Crystal record: IrCu3Al8 (C222)

The starting structure is that of Al2Cu (I4/mcm), with 1/4 of the Cu replaced by Ir in one ordered arrangement.

How was it computed?
r2SCAN: meta-GGA DFT (VASP), gave the structure
PBE: plane-wave DFT (VASP), relaxed for itself
PET-OMAD-S: machine-learned potential, relaxed for itself

Computing times, on virtual CPUs of a shared server
Method | k-points | One run
r2SCAN (VASP) | 7×7×4 | not given
r2SCAN (GPAW) | 7×7×4 | 4.1 min on 6 CPUs
PBE (VASP) | 7×7×4 | not given
MS2 (VASP) | 7×7×4 | not given
PET-OMAD-S | n/a | under 1 s on 1 CPU
One run is the wall time to compute the 12-atom cell from scratch, at fixed geometry with those k-points, plus any analysis of its bands, orbitals and charges, which differs between methods.

The density of states is a broadened average over interpolated bands, and can be 20% or more from the value at the Fermi level itself.

Where are the atoms?
data_IrCu3Al8
_symmetry_space_group_name_H-M 'C222'
_symmetry_Int_Tables_number 21
_cell_length_a 4.861
_cell_length_b 8.464
_cell_length_c 8.605
_cell_angle_alpha 90
_cell_angle_beta 90
_cell_angle_gamma 90
loop_
_atom_site_label
_atom_site_fract_x
_atom_site_fract_y
_atom_site_fract_z
Al1 0.2439 0.0891 0.2497
Al2 0.25 0.25 0.5916
Al3 0.25 0.75 0.0918
Cu1 0 0.5 0
Cu2 0 0 0.5
Cu3 0 0.5 0.5
Ir1 0 0 0

What is known of its stability?
At 0 K, PET-OMAD-S finds no imaginary vibration in a supercell of 48 atoms.

What does the calculation predict?
Property | r2SCAN | PBE | PET-OMAD-S
Formation energy (eV/atom) | −0.304 | −0.295 | −0.295
Volume per atom (Å³) | 14.75 | 15.23 | 14.76
Bulk modulus (GPa) | n/a | n/a | 114
Density of states within 0.4 eV of E_F (states/eV per atom) | 0.35 | 0.38 | n/a

It has no band gap in r2SCAN.